Relaxed structures: Cu2ZnSiSe4

In Cu2ZnSiSe4, one Cu atom in 8 was replaced by Ag or Pb. All runs used one cell of 32 atoms, in which the atoms and the lattice relaxed.

Ag substituting for Cu in Cu2ZnSiSe4 (Pmn21), 1 in 8, relaxed in r2SCAN:
32
Lattice="0.0005 6.83 6.4948 -0.006 -6.8275 6.4922 7.7512 0.005 6.4902" pbc="T T T"
Cu 1.966 1.239 3.195
Se 2.003 -1.1 3.88
Se 0.006 2.16 4.248
Ag 1.893 -1.147 6.437
Cu 5.815 -1.169 6.459
Zn 3.903 2.41 6.548
Si -0.002 2.292 6.557
Se 1.846 -5.72 7.296
Se 5.869 1.083 7.328
Se 1.869 1.273 7.406
Se 3.972 -2.269 7.537
Zn 7.722 -2.394 9.75
Cu 5.796 1.18 9.73
Si 3.882 4.572 9.748
Si 3.893 -2.278 9.82
Cu 1.958 1.206 9.805
Se 3.881 -4.446 10.573
Se 2.019 -1.117 10.556
Se 5.744 -1.109 10.575
Se 3.893 2.415 10.56
Se 5.721 5.723 10.564
Si 7.714 -4.593 13.048
Cu 1.916 -1.186 12.957
Cu 5.838 -1.159 12.959
Zn 3.886 2.346 13.042
Se 5.915 1.107 13.82
Se 7.735 4.468 13.769
Se 7.631 -2.479 13.879
Se 3.885 -2.158 13.933
Cu 5.798 1.182 16.216
Zn 7.736 -2.396 16.341
Se 7.733 2.194 17.23

Ag substituting for Cu in Cu2ZnSiSe4 (Pmn21), 1 in 8, relaxed in PBEsol:
32
Lattice="0.0012 6.7638 6.4469 -0.0053 -6.7643 6.4474 7.7195 0.0035 6.4447" pbc="T T T"
Cu 1.958 1.231 3.172
Se 1.985 -1.074 3.867
Se 0.006 2.125 4.194
Ag 1.889 -1.157 6.393
Cu 5.798 -1.162 6.416
Si 0 2.264 6.509
Zn 3.885 2.38 6.501
Se 1.849 -5.68 7.254
Se 5.837 1.062 7.286
Se 1.872 1.233 7.358
Se 3.956 -2.234 7.461
Zn 7.69 -2.37 9.683
Cu 1.951 1.198 9.732
Cu 5.774 1.172 9.661
Si 3.867 4.526 9.681
Si 3.876 -2.257 9.753
Se 3.865 -4.433 10.495
Se 2.001 -1.091 10.493
Se 5.731 -1.084 10.507
Se 3.879 2.36 10.483
Se 5.708 5.683 10.499
Cu 1.908 -1.179 12.868
Cu 5.809 -1.155 12.866
Zn 3.871 2.316 12.949
Si 7.684 -4.548 12.957
Se 5.881 1.078 13.732
Se 7.707 4.447 13.67
Se 7.599 -2.425 13.78
Se 3.866 -2.128 13.816
Cu 5.774 1.172 16.102
Zn 7.706 -2.371 16.229
Se 7.702 2.156 17.085

Pb substituting for Cu in Cu2ZnSiSe4 (Pmn21), 1 in 8, relaxed in r2SCAN:
32
Lattice="-0.0068 6.9651 6.6221 -0.0444 -6.8796 6.5317 7.7084 0.0646 6.5451" pbc="T T T"
Cu 1.992 1.263 3.219
Se 2.04 -1.183 3.561
Se 0.054 2.186 4.39
Pb 1.258 -0.833 6.27
Cu 5.56 -1.195 6.469
Zn 3.977 2.518 6.599
Se 1.863 -5.779 7.333
Se 5.813 1.04 7.414
Se 3.651 -2.161 7.54
Se 1.895 1.631 7.693
Zn 7.637 -2.418 9.749
Cu 5.834 1.195 9.843
Si 3.975 4.648 9.763
Si 3.896 -2.241 9.898
Cu 1.977 1.286 10.087
Zn 0.029 -2.384 10.15
Se 3.835 -4.455 10.678
Se 2.021 -1.059 10.727
Se 5.817 -1.068 10.724
Se 3.96 2.511 10.676
Se 5.716 5.875 10.691
Se -0.03 2.277 10.951
Cu 1.861 -1.148 13.145
Cu 5.966 -0.984 13.114
Si 7.629 -4.68 13.205
Si 7.688 2.499 13.249
Zn 3.838 2.576 13.172
Se 7.569 4.688 13.888
Se 3.925 -2.076 13.975
Se 5.851 1.296 14.028
Se 7.373 -2.681 14.255
Cu 5.753 1.328 16.438

Pb substituting for Cu in Cu2ZnSiSe4 (Pmn21), 1 in 8, relaxed in PBEsol:
32
Lattice="-0.0056 6.8934 6.5713 -0.0434 -6.8086 6.4813 7.6715 0.0642 6.4959" pbc="T T T"
Cu 1.985 1.247 3.202
Se 2.038 -1.163 3.531
Se 0.061 2.147 4.326
Pb 1.195 -0.82 6.212
Cu 5.515 -1.198 6.425
Zn 3.97 2.484 6.542
Si -0.014 2.398 6.649
Se 1.868 -5.724 7.291
Se 5.778 1.008 7.365
Se 3.598 -2.115 7.463
Se 1.907 1.6 7.644
Zn 7.616 -2.398 9.669
Si 3.98 4.594 9.686
Si 3.89 -2.211 9.82
Cu 5.822 1.189 9.758
Cu 1.983 1.282 10.01
Zn 0.057 -2.343 10.09
Se 3.826 -4.433 10.586
Se 5.814 -1.041 10.642
Se 3.96 2.452 10.596
Se 5.711 5.834 10.626
Se 2.026 -1.024 10.674
Se -0.021 2.236 10.841
Cu 5.908 -0.972 13.013
Si 7.593 -4.628 13.103
Cu 1.833 -1.129 13.064
Zn 3.825 2.556 13.071
Se 3.89 -2.041 13.84
Se 7.524 4.66 13.776
Se 5.812 1.267 13.929
Se 7.273 -2.639 14.175
Cu 5.734 1.315 16.312
